Relaxed structures: FePtNi2

One point defect at a time was put into FePtNi2: Ni-on-Fe antisite (site 2 of 2); Ni vacancy (site 2 of 2); Pt-on-Ni antisite (site 2 of 2). The perfect cell has 48 atoms. Its lattice was held, and the atoms relaxed.

FePtNi2 (I4/mmm), spin-polarized, relaxed in r2SCAN:
{"group": "I4/mmm", "cell": {"a": 3.663, "c": 21.886}, "sites": [["Fe", "2a", 0, 0, 0], ["Fe", "4e", 0, 0, 0.1676], ["Ni", "4d", 0, 0.5, 0.25], ["Ni", "8g", 0, 0.5, 0.0834], ["Pt", "2b", 0, 0, 0.5], ["Pt", "4e", 0, 0, 0.3338]]}

FePtNi2 (I4/mmm), spin-polarized, relaxed in PBEsol:
{"group": "I4/mmm", "cell": {"a": 3.637, "c": 21.698}, "sites": [["Fe", "2a", 0, 0, 0], ["Fe", "4e", 0, 0, 0.1676], ["Ni", "4d", 0, 0.5, 0.25], ["Ni", "8g", 0, 0.5, 0.0832], ["Pt", "2b", 0, 0, 0.5], ["Pt", "4e", 0, 0, 0.3339]]}

A neutral Ni-on-Fe antisite (site 2 of 2) in FePtNi2 (I4/mmm), 48-atom cell, spin-polarized, relaxed in r2SCAN:
{"group": "C2/m", "cell": {"a": 10.361, "b": 10.361, "c": 11.245, "beta": 103.32}, "sites": [["Fe", "2b", 0, 0.5, 0], ["Fe", "4e", 0.25, 0.25, 0], ["Fe", "4i", 0.0836, 0, 0.3345], ["Fe", "4i", 0.0838, 0.5, 0.3353], ["Fe", "8j", 0.1666, 0.25, 0.6663], ["Ni", "2a", 0, 0, 0], ["Ni", "4h", 0, 0.1253, 0.5], ["Ni", "4h", 0, 0.3748, 0.5], ["Ni", "8j", 0.0831, 0.3751, 0.8332], ["Ni", "8j", 0.0843, 0.1251, 0.8331], ["Ni", "8j", 0.1665, 0.3751, 0.1668], ["Ni", "8j", 0.1677, 0.1251, 0.1669], ["Ni", "8j", 0.2499, 0.1252, 0.4999], ["Pt", "4g", 0, 0.25, 0], ["Pt", "4i", 0.1666, 0.5, 0.6674], ["Pt", "4i", 0.167, 0, 0.6674], ["Pt", "4i", 0.2489, 0, 0], ["Pt", "8j", 0.0831, 0.2498, 0.3322]]}

A neutral Ni-on-Fe antisite (site 2 of 2) in FePtNi2 (I4/mmm), 48-atom cell, spin-polarized, relaxed in PBEsol:
{"group": "C2/m", "cell": {"a": 10.287, "b": 10.287, "c": 11.15, "beta": 103.34}, "sites": [["Fe", "2b", 0, 0.5, 0], ["Fe", "4e", 0.25, 0.25, 0], ["Fe", "4i", 0.0836, 0, 0.3344], ["Fe", "4i", 0.0838, 0.5, 0.3354], ["Fe", "8j", 0.1666, 0.25, 0.6664], ["Ni", "2a", 0, 0, 0], ["Ni", "4h", 0, 0.1248, 0.5], ["Ni", "4h", 0, 0.3748, 0.5], ["Ni", "8j", 0.0834, 0.3751, 0.8337], ["Ni", "8j", 0.0841, 0.1257, 0.8333], ["Ni", "8j", 0.1665, 0.3751, 0.1663], ["Ni", "8j", 0.1673, 0.1257, 0.1667], ["Ni", "8j", 0.2498, 0.125, 0.5001], ["Pt", "4g", 0, 0.2494, 0], ["Pt", "4i", 0.167, 0.5, 0.6678], ["Pt", "4i", 0.167, 0, 0.6678], ["Pt", "4i", 0.2493, 0, 0], ["Pt", "8j", 0.083, 0.25, 0.3322]]}

A neutral Ni vacancy (site 2 of 2) in FePtNi2 (I4/mmm), 48-atom cell, spin-polarized, relaxed in r2SCAN:
47
Lattice="0 -7.326 0 7.326 0 0 -1.8315 -1.8315 10.9428" pbc="T T T"
Pt 1.832 -5.495 0
Pt 5.494 -5.495 0.006
Fe 7.325 -3.662 0
Pt 5.494 -1.831 0
Fe 0 -0.001 0.003
Fe 3.663 0 0
Ni 1.832 -7.326 1.83
Ni 5.494 -7.326 1.838
Ni -0.003 -5.488 1.834
Ni 3.666 -5.488 1.835
Ni 1.832 -3.663 1.824
Ni 5.494 -3.663 1.849
Ni -0.003 -1.837 1.831
Ni 3.666 -1.838 1.832
Pt 1.832 -5.482 3.635
Pt 1.832 -1.844 3.633
Fe 0.004 -7.326 3.669
Fe 3.659 -7.326 3.67
Pt 5.495 -5.473 3.677
Fe -0.027 -3.663 3.715
Fe 3.69 -3.663 3.716
Pt 5.494 -1.852 3.675
Ni 1.831 -7.326 5.471
Ni 5.495 -7.326 5.457
Ni 0.025 -5.52 5.471
Ni 3.639 -5.519 5.473
Ni 1.831 -3.663 5.486
Ni 0.025 -1.807 5.47
Ni 3.638 -1.807 5.471
Fe 5.494 -5.468 7.228
Fe 5.494 -1.858 7.227
Pt -0.012 -7.326 7.308
Pt 3.675 -7.326 7.31
Fe 1.832 -5.498 7.274
Pt -0.022 -3.663 7.266
Pt 3.684 -3.663 7.268
Fe 1.832 -1.828 7.273
Ni 1.832 -7.327 9.113
Ni 5.494 -7.326 9.119
Ni -0.006 -5.491 9.108
Ni 3.669 -5.491 9.112
Ni 1.832 -3.663 9.105
Ni 5.494 -3.663 9.094
Ni -0.006 -1.835 9.108
Ni 3.669 -1.835 9.111
Fe 1.833 -5.495 10.94
Pt 0 -3.663 10.937

A neutral Ni vacancy (site 2 of 2) in FePtNi2 (I4/mmm), 48-atom cell, spin-polarized, relaxed in PBEsol:
47
Lattice="0 -7.2742 0 7.2742 0 0 -1.8186 -1.8186 10.8489" pbc="T T T"
Fe 3.636 -7.273 0
Pt 1.817 -5.454 0
Pt 5.458 -5.459 0.006
Fe 7.272 -3.635 0
Pt 5.453 -1.816 0
Fe 0.001 -0.002 0.005
Ni 1.82 -7.274 1.805
Ni 5.455 -7.274 1.831
Ni -0.005 -5.449 1.815
Ni 3.642 -5.449 1.814
Ni 1.82 -3.637 1.815
Ni 5.455 -3.637 1.824
Ni -0.005 -1.825 1.81
Ni 3.642 -1.825 1.813
Fe -0.005 -7.274 3.638
Fe 3.642 -7.275 3.639
Pt 1.819 -5.454 3.602
Pt 5.455 -5.42 3.65
Pt 5.456 -1.854 3.648
Pt 1.818 -1.82 3.601
Fe -0.014 -3.637 3.679
Fe 3.651 -3.637 3.679
Ni 1.819 -7.274 5.424
Ni 5.456 -7.274 5.414
Ni 0.024 -5.48 5.424
Ni 3.613 -5.48 5.425
Ni 1.819 -3.637 5.435
Ni 0.024 -1.795 5.423
Ni 3.613 -1.795 5.424
Pt -0.001 -7.275 7.247
Pt 3.639 -7.274 7.248
Fe 1.818 -5.451 7.211
Fe 5.456 -5.442 7.17
Pt -0.035 -3.636 7.199
Pt 3.672 -3.638 7.201
Fe 1.819 -1.824 7.21
Fe 5.455 -1.833 7.17
Ni 1.819 -7.275 9.043
Ni 5.456 -7.275 9.034
Ni -0.007 -5.451 9.034
Ni 3.644 -5.451 9.039
Ni 1.819 -3.636 9.018
Ni 5.456 -3.636 9.025
Ni -0.007 -1.823 9.035
Ni 3.644 -1.823 9.036
Fe 1.821 -5.457 10.844
Pt 0.003 -3.639 10.843

A neutral Pt-on-Ni antisite (site 2 of 2) in FePtNi2 (I4/mmm), 48-atom cell, spin-polarized, relaxed in r2SCAN:
48
Lattice="0 -7.326 0 7.326 0 0 -1.8315 -1.8315 10.9428" pbc="T T T"
Pt 1.832 -5.495 0
Fe 0.001 -3.664 0
Fe 3.662 -3.663 0.007
Pt 1.827 -1.831 0.003
Pt 5.499 -1.836 0
Fe 3.663 0 0
Ni 1.83 -7.326 1.819
Ni 5.496 -7.326 1.787
Ni 0.005 -5.498 1.811
Ni 3.658 -5.498 1.813
Ni 1.83 -3.663 1.816
Ni 5.496 -3.663 1.821
Ni 0.005 -1.827 1.816
Ni 3.659 -1.828 1.812
Pt 1.831 -5.493 3.628
Pt 5.495 -5.55 3.589
Fe 0.011 -3.663 3.62
Fe 3.652 -3.663 3.619
Pt 1.832 -1.833 3.629
Pt 5.494 -1.776 3.59
Fe 0.015 -7.326 3.662
Fe 3.648 -7.326 3.662
Ni 1.831 -7.326 5.471
Ni 5.495 -7.326 5.48
Ni 0.022 -5.517 5.471
Ni 3.641 -5.517 5.471
Ni 1.831 -3.663 5.462
Pt 5.494 -3.663 5.471
Ni 0.022 -1.809 5.472
Ni 3.641 -1.809 5.471
Pt -0.002 -7.326 7.315
Pt 3.664 -7.326 7.313
Fe 1.832 -5.509 7.28
Fe 5.494 -5.506 7.323
Fe 1.831 -1.817 7.281
Fe 5.495 -1.82 7.323
Pt 0.055 -3.663 7.354
Pt 3.607 -3.663 7.353
Ni 1.832 -7.325 9.124
Ni 5.494 -7.325 9.127
Ni 0.004 -5.499 9.132
Ni 3.659 -5.499 9.127
Ni 5.494 -3.664 9.122
Ni 0.004 -1.827 9.13
Ni 3.659 -1.827 9.131
Ni 1.831 -3.665 9.155
Pt 3.662 -7.321 10.94
Fe 5.495 -1.831 10.935

A neutral Pt-on-Ni antisite (site 2 of 2) in FePtNi2 (I4/mmm), 48-atom cell, spin-polarized, relaxed in PBEsol:
48
Lattice="0 -7.2742 0 7.2742 0 0 -1.8186 -1.8186 10.8489" pbc="T T T"
Pt 1.82 -5.458 0
Fe 0.002 -3.639 0
Fe 3.636 -3.637 0.007
Pt 1.813 -1.817 0.003
Pt 5.462 -1.824 0
Fe 3.637 0 0
Ni 1.817 -7.274 1.801
Ni 5.457 -7.275 1.765
Ni 0.005 -5.459 1.791
Ni 3.632 -5.459 1.794
Ni 1.817 -3.637 1.794
Ni 5.457 -3.637 1.801
Ni 0.005 -1.816 1.797
Ni 3.632 -1.816 1.792
Fe 0.015 -7.275 3.632
Fe 3.622 -7.274 3.632
Pt 1.818 -5.453 3.597
Pt 5.456 -5.511 3.555
Fe 0.011 -3.637 3.589
Fe 3.626 -3.638 3.589
Pt 1.819 -1.822 3.598
Pt 5.454 -1.764 3.556
Ni 1.819 -7.274 5.424
Ni 5.456 -7.274 5.433
Ni 0.019 -5.474 5.424
Ni 3.619 -5.474 5.424
Ni 1.819 -3.637 5.416
Pt 5.456 -3.637 5.424
Ni 0.018 -1.8 5.425
Ni 3.619 -1.8 5.424
Fe 1.82 -5.471 7.217
Fe 1.818 -1.803 7.217
Pt -0.003 -7.273 7.252
Pt 3.641 -7.275 7.251
Fe 5.455 -5.467 7.26
Pt 0.055 -3.638 7.294
Pt 3.583 -3.636 7.293
Fe 5.456 -1.807 7.26
Ni 1.819 -7.273 9.048
Ni 5.456 -3.638 9.048
Ni 5.456 -7.273 9.055
Ni 0.003 -5.461 9.057
Ni 3.634 -5.461 9.052
Ni 1.819 -3.638 9.084
Ni 0.003 -1.813 9.055
Ni 3.634 -1.813 9.057
Pt 3.635 -7.268 10.846
Fe 5.455 -1.817 10.842
